Trigonal CsScMoWO8 from first principles

CsScMoWO8 was derived from CsScMo2O8 (C2/m; itself made from CsScW2O8 by substitution) by replacing 50% of the Mo by W in an ordered pattern.

The geometry is from PBE (420 eV cutoff) under symmetry constraints. Single-point runs followed with the hybrid HSE06. Values from the machine-learned potential MACE-MPA-0 and r2SCAN follow a separate relaxation.

Computing times, on virtual CPUs of a shared Intel Xeon (Granite Rapids) server
Method | k-points | One run
PBE | 5×5×3 | 60 s on 1 CPU
r2SCAN | 5×5×3 | 45 s on 1 CPU
HSE06 | 3×3×2 | 3.1 min on 2 CPUs
MACE-MPA-0 | n/a | under 1 s on 1 CPU
One run is the wall time to compute the 12-atom cell from scratch, at fixed geometry with those k-points, plus any analysis of its bands, orbitals and charges, which differs between methods.

Spin-orbit coupling is left out of the properties listed below, though the crystal holds W.

Trigonal, P3m1 (No. 156), with a = 5.893 Å, c = 8.414 Å
O 1c (2/3, 1/3, 0.422), 1b (1/3, 2/3, 0.579), 3d (0.3314, 0.1657, 0.148), 3d (0.1667, 1/3, 0.852)
Sc 1a (0, 0, 0.999)
W 1c (2/3, 1/3, 0.214)
Mo 1b (1/3, 2/3, 0.785)
Cs 1a (0, 0, 0.502)

Property | PBE | HSE06 | MACE-MPA-0 | r2SCAN
Band gap (eV) | 3.81 | 5.33 | n/a | 4.32
Formation energy (eV/atom) | −2.507 | n/a | n/a | −2.654
Volume per atom (Å³) | 21.09 | n/a | 21.68 | 19.95
Bulk modulus (GPa) | 23 | n/a | 22 | 30
Harmonic-mean electron mass (m_e) | 1.273 | n/a | n/a | 1.264
Shear modulus (GPa) | 15 | n/a | 16 | 19
Debye temperature from elasticity (K) | 236 | n/a | 246 | 266

In PBE the gap is direct; the valence edge is mainly O p; the conduction edge is mainly Mo d and Sc d.

At 0 K, PBE finds no imaginary vibration at the zone centre.